Relaxed structures: ZnO

Biaxial strain was applied to ZnO in the (0001) plane. Positive strain is tensile. The atoms and the rest of the lattice relaxed, so that the only stress is the imposed one.

ZnO (P3m1), -2.4% biaxial strain in the (0001) plane, relaxed in HSE06:
{"group": "P3m1", "cell": {"a": 3.16, "c": 13.411}, "sites": [["O", "1a", 0, 0, 0.2509], ["O", "1a", 0, 0, 0.8511], ["O", "1b", "1/3", "2/3", 0.0511], ["O", "1b", "1/3", "2/3", 0.4507], ["O", "1c", "2/3", "1/3", 0.6509], ["Zn", "1a", 0, 0, 0.3973], ["Zn", "1a", 0, 0, 0.9978], ["Zn", "1b", "1/3", "2/3", 0.1976], ["Zn", "1b", "1/3", "2/3", 0.5974], ["Zn", "1c", "2/3", "1/3", 0.7976]]}

ZnO (P3m1), -2.4% biaxial strain in the (0001) plane, relaxed in PBEsol:
{"group": "P3m1", "cell": {"a": 3.144, "c": 13.39}, "sites": [["O", "1a", 0, 0, 0.2513], ["O", "1a", 0, 0, 0.8513], ["O", "1b", "1/3", "2/3", 0.0514], ["O", "1b", "1/3", "2/3", 0.4512], ["O", "1c", "2/3", "1/3", 0.6512], ["Zn", "1a", 0, 0, 0.3971], ["Zn", "1a", 0, 0, 0.9973], ["Zn", "1b", "1/3", "2/3", 0.1972], ["Zn", "1b", "1/3", "2/3", 0.5972], ["Zn", "1c", "2/3", "1/3", 0.7972]]}

ZnO (P3m1), -2.4% biaxial strain in the (0001) plane, relaxed in r2SCAN:
{"group": "P3m1", "cell": {"a": 3.147, "c": 13.394}, "sites": [["O", "1a", 0, 0, 0.2512], ["O", "1a", 0, 0, 0.8513], ["O", "1b", "1/3", "2/3", 0.0513], ["O", "1b", "1/3", "2/3", 0.4511], ["O", "1c", "2/3", "1/3", 0.6512], ["Zn", "1a", 0, 0, 0.3972], ["Zn", "1a", 0, 0, 0.9974], ["Zn", "1b", "1/3", "2/3", 0.1973], ["Zn", "1b", "1/3", "2/3", 0.5972], ["Zn", "1c", "2/3", "1/3", 0.7973]]}

ZnO (P3m1), -1.2% biaxial strain in the (0001) plane, relaxed in HSE06:
{"group": "P3m1", "cell": {"a": 3.199, "c": 13.278}, "sites": [["O", "1a", 0, 0, 0.2498], ["O", "1a", 0, 0, 0.8501], ["O", "1b", "1/3", "2/3", 0.0501], ["O", "1b", "1/3", "2/3", 0.4496], ["O", "1c", "2/3", "1/3", 0.6498], ["Zn", "1a", 0, 0, 0.3983], ["Zn", "1a", 0, 0, 0.9989], ["Zn", "1b", "1/3", "2/3", 0.1987], ["Zn", "1b", "1/3", "2/3", 0.5984], ["Zn", "1c", "2/3", "1/3", 0.7987]]}

ZnO (P3m1), -1.2% biaxial strain in the (0001) plane, relaxed in PBEsol:
{"group": "P3m1", "cell": {"a": 3.182, "c": 13.244}, "sites": [["O", "1a", 0, 0, 0.2501], ["O", "1a", 0, 0, 0.8502], ["O", "1b", "1/3", "2/3", 0.0503], ["O", "1b", "1/3", "2/3", 0.45], ["O", "1c", "2/3", "1/3", 0.6501], ["Zn", "1a", 0, 0, 0.3982], ["Zn", "1a", 0, 0, 0.9985], ["Zn", "1b", "1/3", "2/3", 0.1984], ["Zn", "1b", "1/3", "2/3", 0.5983], ["Zn", "1c", "2/3", "1/3", 0.7984]]}

ZnO (P3m1), -1.2% biaxial strain in the (0001) plane, relaxed in r2SCAN:
{"group": "P3m1", "cell": {"a": 3.186, "c": 13.249}, "sites": [["O", "1a", 0, 0, 0.25], ["O", "1a", 0, 0, 0.8501], ["O", "1b", "1/3", "2/3", 0.0503], ["O", "1b", "1/3", "2/3", 0.4499], ["O", "1c", "2/3", "1/3", 0.65], ["Zn", "1a", 0, 0, 0.3983], ["Zn", "1a", 0, 0, 0.9986], ["Zn", "1b", "1/3", "2/3", 0.1985], ["Zn", "1b", "1/3", "2/3", 0.5983], ["Zn", "1c", "2/3", "1/3", 0.7985]]}

ZnO (P3m1), +1.2% biaxial strain in the (0001) plane, relaxed in HSE06:
{"group": "P3m1", "cell": {"a": 3.277, "c": 13.014}, "sites": [["O", "1a", 0, 0, 0.2477], ["O", "1a", 0, 0, 0.8482], ["O", "1b", "1/3", "2/3", 0.0483], ["O", "1b", "1/3", "2/3", 0.4474], ["O", "1c", "2/3", "1/3", 0.6478], ["Zn", "1a", 0, 0, 0.0012], ["Zn", "1a", 0, 0, 0.4001], ["Zn", "1b", "1/3", "2/3", 0.2007], ["Zn", "1b", "1/3", "2/3", 0.6003], ["Zn", "1c", "2/3", "1/3", 0.8007]]}

ZnO (P3m1), +1.2% biaxial strain in the (0001) plane, relaxed in PBEsol:
{"group": "P3m1", "cell": {"a": 3.26, "c": 12.952}, "sites": [["O", "1a", 0, 0, 0.2478], ["O", "1a", 0, 0, 0.848], ["O", "1b", "1/3", "2/3", 0.0482], ["O", "1b", "1/3", "2/3", 0.4475], ["O", "1c", "2/3", "1/3", 0.6478], ["Zn", "1a", 0, 0, 0.0009], ["Zn", "1a", 0, 0, 0.4004], ["Zn", "1b", "1/3", "2/3", 0.2007], ["Zn", "1b", "1/3", "2/3", 0.6005], ["Zn", "1c", "2/3", "1/3", 0.8007]]}

ZnO (P3m1), +1.2% biaxial strain in the (0001) plane, relaxed in r2SCAN:
{"group": "P3m1", "cell": {"a": 3.264, "c": 12.957}, "sites": [["O", "1a", 0, 0, 0.2477], ["O", "1a", 0, 0, 0.848], ["O", "1b", "1/3", "2/3", 0.0482], ["O", "1b", "1/3", "2/3", 0.4474], ["O", "1c", "2/3", "1/3", 0.6477], ["Zn", "1a", 0, 0, 0.001], ["Zn", "1a", 0, 0, 0.4003], ["Zn", "1b", "1/3", "2/3", 0.2008], ["Zn", "1b", "1/3", "2/3", 0.6005], ["Zn", "1c", "2/3", "1/3", 0.8008]]}

ZnO (P3m1), +2.4% biaxial strain in the (0001) plane, relaxed in HSE06:
{"group": "P3m1", "cell": {"a": 3.316, "c": 12.883}, "sites": [["O", "1a", 0, 0, 0.2467], ["O", "1a", 0, 0, 0.8474], ["O", "1b", "1/3", "2/3", 0.0475], ["O", "1b", "1/3", "2/3", 0.4463], ["O", "1c", "2/3", "1/3", 0.6468], ["Zn", "1a", 0, 0, 0.0023], ["Zn", "1a", 0, 0, 0.4009], ["Zn", "1b", "1/3", "2/3", 0.2017], ["Zn", "1b", "1/3", "2/3", 0.6011], ["Zn", "1c", "2/3", "1/3", 0.8017]]}

ZnO (P3m1), +2.4% biaxial strain in the (0001) plane, relaxed in PBEsol:
{"group": "P3m1", "cell": {"a": 3.298, "c": 12.808}, "sites": [["O", "1a", 0, 0, 0.2467], ["O", "1a", 0, 0, 0.847], ["O", "1b", "1/3", "2/3", 0.0472], ["O", "1b", "1/3", "2/3", 0.4463], ["O", "1c", "2/3", "1/3", 0.6467], ["Zn", "1a", 0, 0, 0.0022], ["Zn", "1a", 0, 0, 0.4013], ["Zn", "1b", "1/3", "2/3", 0.2018], ["Zn", "1b", "1/3", "2/3", 0.6015], ["Zn", "1c", "2/3", "1/3", 0.8018]]}

ZnO (P3m1), +2.4% biaxial strain in the (0001) plane, other dimensions held, relaxed in HSE06:
{"group": "P3m1", "cell": {"a": 3.316, "c": 13.146}, "sites": [["O", "1a", 0, 0, 0.2477], ["O", "1a", 0, 0, 0.8483], ["O", "1b", "1/3", "2/3", 0.0484], ["O", "1b", "1/3", "2/3", 0.4473], ["O", "1c", "2/3", "1/3", 0.6478], ["Zn", "1a", 0, 0, 0.0012], ["Zn", "1a", 0, 0, 0.4], ["Zn", "1b", "1/3", "2/3", 0.2007], ["Zn", "1b", "1/3", "2/3", 0.6002], ["Zn", "1c", "2/3", "1/3", 0.8007]]}

ZnO (P3m1), +2.4% biaxial strain in the (0001) plane, other dimensions held, relaxed in PBEsol:
{"group": "P3m1", "cell": {"a": 3.298, "c": 13.097}, "sites": [["O", "1a", 0, 0, 0.2479], ["O", "1a", 0, 0, 0.8482], ["O", "1b", "1/3", "2/3", 0.0483], ["O", "1b", "1/3", "2/3", 0.4475], ["O", "1c", "2/3", "1/3", 0.6479], ["Zn", "1a", 0, 0, 0.0009], ["Zn", "1a", 0, 0, 0.4002], ["Zn", "1b", "1/3", "2/3", 0.2006], ["Zn", "1b", "1/3", "2/3", 0.6003], ["Zn", "1c", "2/3", "1/3", 0.8006]]}

ZnO (P3m1), +2.4% biaxial strain in the (0001) plane, other dimensions held, relaxed in r2SCAN:
{"group": "P3m1", "cell": {"a": 3.302, "c": 13.103}, "sites": [["O", "1a", 0, 0, 0.2478], ["O", "1a", 0, 0, 0.8481], ["O", "1b", "1/3", "2/3", 0.0483], ["O", "1b", "1/3", "2/3", 0.4474], ["O", "1c", "2/3", "1/3", 0.6478], ["Zn", "1a", 0, 0, 0.001], ["Zn", "1a", 0, 0, 0.4002], ["Zn", "1b", "1/3", "2/3", 0.2007], ["Zn", "1b", "1/3", "2/3", 0.6003], ["Zn", "1c", "2/3", "1/3", 0.8007]]}
